Relaxed structures: B2NP

Shear strain was applied to B2NP between [11-20] and [1-100]. The strain is the decrease of the right angle between them, in hundredths of a radian. Indices refer to the conventional cell of the ordered crystal (P3m1). Only the atoms relaxed in the strained cells.

B2NP (P3m1), relaxed in RPBE (VASP):
{"group": "P3m1", "cell": {"a": 2.915, "c": 4.893}, "sites": [["B", "1a", 0, 0, 0.038], ["B", "1b", "1/3", "2/3", 0.4693], ["N", "1a", 0, 0, 0.3671], ["P", "1b", "1/3", "2/3", 0.8755]]}

B2NP (P3m1), +1.8% shear strain between [11-20] and [1-100], relaxed in PBEsol (Quantum ESPRESSO):
4
Lattice="1.4604 2.5037 0 1.4156 -2.4778 0 0 0 -4.8527" pbc="T T T"
P 0.009 0 -4.244
B 2.865 0.025 -2.271
N 1.449 0.844 -1.784
B 1.445 0.843 -0.193

B2NP (P3m1), +1.8% shear strain between [11-20] and [1-100], relaxed in RPBE (VASP):
4
Lattice="1.4801 2.5374 0 1.4347 -2.5112 0 0 0 -4.8927" pbc="T T T"
P 0.009 0 -4.284
B 2.901 0.025 -2.296
N 1.47 0.856 -1.796
B 1.465 0.855 -0.186

B2NP (P3m1), +3.6% shear strain between [11-20] and [1-100], relaxed in PBEsol (Quantum ESPRESSO):
4
Lattice="1.4829 2.5166 0 1.3932 -2.4648 0 0 0 -4.8527" pbc="T T T"
P 0.018 0 -4.243
B 2.853 0.048 -2.271
N 1.459 0.86 -1.784
B 1.451 0.857 -0.194

B2NP (P3m1), +3.6% shear strain between [11-20] and [1-100], relaxed in RPBE (VASP):
4
Lattice="1.5028 2.5505 0 1.412 -2.4981 0 0 0 -4.8927" pbc="T T T"
P 0.018 0 -4.284
B 2.886 0.047 -2.297
N 1.483 0.872 -1.796
B 1.473 0.868 -0.186

B2NP (P3m1), +5.4% shear strain between [11-20] and [1-100], relaxed in PBEsol (Quantum ESPRESSO):
4
Lattice="1.5053 2.5295 0 1.3708 -2.4519 0 0 0 -4.8527" pbc="T T T"
P 0.027 0 -4.243
B 2.841 0.069 -2.272
N 1.471 0.877 -1.783
B 1.458 0.87 -0.194

B2NP (P3m1), +5.4% shear strain between [11-20] and [1-100], relaxed in RPBE (VASP):
4
Lattice="1.5256 2.5636 0 1.3892 -2.4849 0 0 0 -4.8927" pbc="T T T"
P 0.027 0 -4.283
B 2.869 0.066 -2.298
N 1.499 0.892 -1.795
B 1.48 0.883 -0.186
